Computed properties of Y3Cu3SeS5 (P31m)

Y3Cu3SeS5 was derived from ScCuSe2 (P3m1) by replacing 83.3% of the Se by S in an ordered pattern, then replacing Sc by Y.

How was it computed?
Structure relaxed by HSE06 in a DFT program. Relaxed separately: r2SCAN and the machine-learned potential PET-OMat-S.

Computing times, on virtual CPUs of a shared Intel Xeon server
Method | k-points | One run
HSE06 | 6×6×6 | 2.3 min on 8 CPUs
r2SCAN | 6×6×6 | 2.3 min on 1 CPU
r2SCAN+D3(BJ) | 6×6×6 | 2.6 min on 1 CPU
HISS | 3×3×3 | 1.7 min on 2 CPUs
PET-OMat-S | n/a | under 1 s on 1 CPU
One run is the wall time to compute the 12-atom cell from scratch, at fixed geometry with those k-points, plus any analysis of its bands, orbitals and charges, which differs between methods. Semilocal runs correct the energies, forces and stresses of HISS for a coarse k-mesh, and a single run's time leaves them out.

The formation energy's elemental references include the S8 molecule.

Where are the atoms?
{"space_group": "P31m (No. 157)", "abc_angstrom": [6.87, 6.87, 6.185], "angles": [90, 90, 120], "sites": [["Y", "3c", 0, 0.6647, 0.3991], ["Cu", "3c", 0, 0.3532, 0.9958], ["S", "3c", 0, 0.3332, 0.6232], ["Se", "1a", 0, 0, 0.1146], ["S", "2b", 0.3333, 0.6667, 0.1327]]}

What does the calculation predict?
Property | Method and value
Band gap (eV) | HSE06 gives 2.43, r2SCAN gives 1.56
Formation energy (eV/atom) | HSE06 gives −1.593, r2SCAN gives −1.599, PET-OMat-S gives −1.372
Volume per atom (Å³) | HSE06 gives 21.07, r2SCAN gives 20.74, PET-OMat-S gives 20.88
Bulk modulus (GPa) | PET-OMat-S gives 73
Harmonic-mean electron mass (m_e) | HSE06 gives 0.832, r2SCAN gives 0.804
Harmonic-mean hole mass (m_e) | HSE06 gives 1.24, r2SCAN gives 0.56

In HSE06 the gap is indirect.

What is known of its stability?
At 0 K, PET-OMat-S finds no imaginary vibration at the zone centre.